Relaxed structures: SrSnN2

Films of SrSnN2 with (100) faces were cut to different thicknesses. Each has the bulk's composition, and bare surfaces. Indices refer to the conventional cell of the ordered crystal (P4/nmm). The in-plane lattice was held at the bulk's, and all atoms relaxed.

The (100) surface of SrSnN2 (P4/nmm), 4.0 Å film, relaxed in PBE (Quantum ESPRESSO):
8
Lattice="4.0203 0 0 0 8.489 0 0 0 15.0087" pbc="T T F"
N 2.01 4.398 6.425
Sr 0 1.056 6.472
Sn 0 5.256 6.759
N 0 7.238 7.145
N 2.01 1.251 7.864
Sn 2.01 3.233 8.25
Sr 2.01 7.433 8.537
N 0 4.091 8.584

The (100) surface of SrSnN2 (P4/nmm), 6.0 Å film, relaxed in PBE (Quantum ESPRESSO):
12
Lattice="4.0203 0 0 0 8.489 0 0 0 17.0173" pbc="T T F"
N 2.01 4.223 6.444
Sn 0 5.223 6.504
Sr 0 1.111 6.706
N 0 7.235 6.769
N 2.01 1.311 8.509
Sn 2.01 3.423 8.509
N 0 4.254 8.509
Sr 2.01 7.156 8.509
N 0 7.235 10.248
Sr 0 1.111 10.312
Sn 0 5.223 10.513
N 2.01 4.223 10.573

The (100) surface of SrSnN2 (P4/nmm), 8.0 Å film, relaxed in PBE (Quantum ESPRESSO):
16
Lattice="4.0203 0 0 0 8.489 0 0 0 19.026" pbc="T T F"
N 2.01 4.373 6.439
Sn 0 5.317 6.576
Sr 0 1.161 6.669
N 0 7.3 6.938
N 2.01 1.342 8.288
Sn 2.01 3.41 8.419
N 0 4.262 8.511
Sr 2.01 7.288 8.528
Sr 0 1.201 10.498
N 2.01 4.227 10.515
Sn 0 5.079 10.607
N 0 7.147 10.738
N 2.01 1.189 12.088
Sr 2.01 7.328 12.357
Sn 2.01 3.172 12.45
N 0 4.116 12.587
